Relaxed structures: Cr2N

Hydrostatic pressure was applied to Cr2N. The atoms and the lattice relaxed at each pressure.

Cr2N (P-31m), at 4 GPa, relaxed in r2SCAN (VASP):
{"group": "P-31m", "cell": {"a": 4.743, "c": 4.366}, "sites": [["Cr", "6k", 0, 0.3266, 0.2521], ["N", "1a", 0, 0, 0], ["N", "2d", "1/3", "2/3", 0.5]]}

Cr2N (P-31m), at 4 GPa, relaxed in PBEsol (VASP):
{"group": "P-31m", "cell": {"a": 4.703, "c": 4.339}, "sites": [["Cr", "6k", 0, 0.3269, 0.2524], ["N", "1a", 0, 0, 0], ["N", "2d", "1/3", "2/3", 0.5]]}

Cr2N (P-31m), at 8 GPa, relaxed in r2SCAN (VASP):
{"group": "P-31m", "cell": {"a": 4.724, "c": 4.349}, "sites": [["Cr", "6k", 0, 0.3272, 0.2513], ["N", "1a", 0, 0, 0], ["N", "2d", "1/3", "2/3", 0.5]]}

Cr2N (P-31m), at 8 GPa, relaxed in PBEsol (VASP):
{"group": "P-31m", "cell": {"a": 4.684, "c": 4.323}, "sites": [["Cr", "6k", 0, 0.3273, 0.2518], ["N", "1a", 0, 0, 0], ["N", "2d", "1/3", "2/3", 0.5]]}

Cr2N (P-31m), at 12 GPa, relaxed in r2SCAN (VASP):
{"group": "P-31m", "cell": {"a": 4.706, "c": 4.335}, "sites": [["Cr", "6k", 0, 0.3277, 0.2506], ["N", "1a", 0, 0, 0], ["N", "2d", "1/3", "2/3", 0.5]]}

Cr2N (P-31m), at 12 GPa, relaxed in PBEsol (VASP):
{"group": "P-31m", "cell": {"a": 4.666, "c": 4.307}, "sites": [["Cr", "6k", 0, 0.3277, 0.2512], ["N", "1a", 0, 0, 0], ["N", "2d", "1/3", "2/3", 0.5]]}

Cr2N (P-31m), at 16 GPa, relaxed in r2SCAN (VASP):
{"group": "P-31m", "cell": {"a": 4.689, "c": 4.321}, "sites": [["Cr", "6k", 0, 0.3283, 0.2499], ["N", "1a", 0, 0, 0], ["N", "2d", "1/3", "2/3", 0.5]]}

Cr2N (P-31m), at 16 GPa, relaxed in PBEsol (VASP):
{"group": "P-31m", "cell": {"a": 4.649, "c": 4.293}, "sites": [["Cr", "6k", 0, 0.3282, 0.2506], ["N", "1a", 0, 0, 0], ["N", "2d", "1/3", "2/3", 0.5]]}
